Crystal record: RbHBrI (Pm)

This crystal was derived from KHBrI (Pm) by replacing K by Cs, then replacing Cs by Rb.

How was it computed?
The geometry is from r2SCAN (our DFT code, 500 eV cutoff) under symmetry constraints. Values from PBEsol (VASP) follow a separate relaxation.

Computing times, on virtual CPUs of a shared AMD EPYC server
Method | k-points | One run
r2SCAN (our DFT code) | 5×6×6 | 45 s on 1 CPU
PBEsol (VASP) | 5×6×6 | not given
SCAN (GPAW) | 5×6×6 | not given
MS0 (VASP) | 5×6×6 | not given
HSE06 (Quantum ESPRESSO) | 3×4×3 | not given
DD-RSH-CAM (VASP) | 3×4×3 | not given
RPA@r2SCAN (VASP) | n/a | not given
HSE06+BSE (VASP) | 6×7×6 | not given
One run is the wall time to compute the 4-atom cell from scratch, at fixed geometry with those k-points, plus any analysis of its bands, orbitals and charges, which differs between methods. One run of DD-RSH-CAM (VASP) leaves out the run for its permittivity. The time of a method with +BSE in its name includes its semilocal bands and screening, but not the run whose gap it borrows. The RPA's time for a cell covers about twenty starts of its program, on the primitive cell and several k-meshes, which count as one run.

The cell's proportions changed by 40% as it relaxed. Spin-orbit coupling is left out of the properties listed below, though the crystal holds I. The formation energy's elemental references include the Br2 molecule and the I2 molecule.

Where are the atoms?
The crystal is monoclinic (Pm). Its primitive cell in POSCAR format:
RbHBrI
1.0
5.1986 0 0.0495
0 4.9152 0
-1.4337 0 6.614
H Rb Br I
1 1 1 1
Direct
0.824 0.5 0.4452
0.0053 0 0.0121
0.0424 0.5 0.6308
0.5428 0.5 0.1463

What does the calculation predict?
Property | Method and value
Band gap (eV) | r2SCAN gives 4.41, PBEsol gives 3.80
Formation energy (eV/atom) | r2SCAN gives −1.088, PBEsol gives −1.012
Volume per atom (Å³) | r2SCAN gives 42.34, PBEsol gives 40.58
Mean static permittivity | r2SCAN gives 5.6, PBEsol gives 6.3

In r2SCAN the gap is indirect; the valence edge is mainly I p; the conduction edge is mainly Rb s. The hybrid DD-RSH-CAM in the program VASP disagrees on the band gap, giving 6.62 eV. Local-orbital PBEsol in the program SIESTA has no result, as it relaxes the crystal to another structure. The machine-learned potential PET-MAD-S 1.6 has no result, as it relaxes the crystal to another structure. Excitons were added by the Bethe-Salpeter equation (HSE06+BSE, in VASP), on PBEsol bands moved rigidly to the gap of HSE06. In tests, such excitons' binding energies lay up to 35% above those of published calculations. The ions are held still. In a polar crystal their screening weakens the real binding, at times severalfold if it is well under 1 eV. The equation's k-mesh and limited bands can put its refractive index 5% off, or 10% near the absorption edge. HSE06's gap is often 1 to 3 eV too narrow in a wide-gap crystal, and about 1 eV in a thin film, which puts the excitons too low by as much, and an index up to 15% too high. In HSE06+BSE, the lowest direct exciton's binding energy is 1.05 eV, the lowest bright exciton's energy is 3.72 eV and the mean refractive index at 589 nm is 1.93. The binding energy counts from the smallest direct gap, and that exciton is bright. The cohesive energies that follow leave out zero-point motion and spin-orbit coupling. Auxiliary-field quantum Monte Carlo (AFQMC, in our DFT code with VASP) gives a cohesive energy of 2.46 ± 0.05 eV/atom at the r2SCAN geometry, while PBEsol gives 2.46, r2SCAN gives 2.40, Hartree-Fock gives 1.66 and the RPA on Hartree-Fock's orbitals gives 2.27.

What is known of its stability?
At 0 K, r2SCAN finds no imaginary vibration at the zone centre, though PBEsol in our DFT code finds almost no stiffness against one strain. The RPA's numerical error is about 5 meV per atom in a crystal with a clear gap and 15 in one without, or at times three times that, so it doesn't resolve smaller differences. In RPA@r2SCAN (VASP), at the r2SCAN geometry, this crystal's formation energy from the elements is −1.059 eV/atom.